Relaxed structures: GeSiN2O

In GeSiN2O, a fraction x of the Ge atoms was replaced by Ti. Every composition used one cell of 10 atoms with 2 of these sites, and the atoms and the lattice relaxed.

TiGeSi2N4O2 (P1), relaxed in PBE (VASP):
10
Lattice="4.7079 -2.8641 -0.0411 4.7186 2.8809 0.0067 -0.0193 0.0423 5.0962" pbc="T T T"
N 2.103 -0.58 0.483
N 7.268 -0.701 0.648
O 4.734 -1.683 1.024
Si 1.606 0.866 1.363
Ge 7.72 0.94 1.38
N 1.974 0.664 3.037
N 7.38 0.83 3.187
O 4.826 1.641 3.735
Ti 7.757 -0.896 3.93
Si 1.679 -0.807 3.9
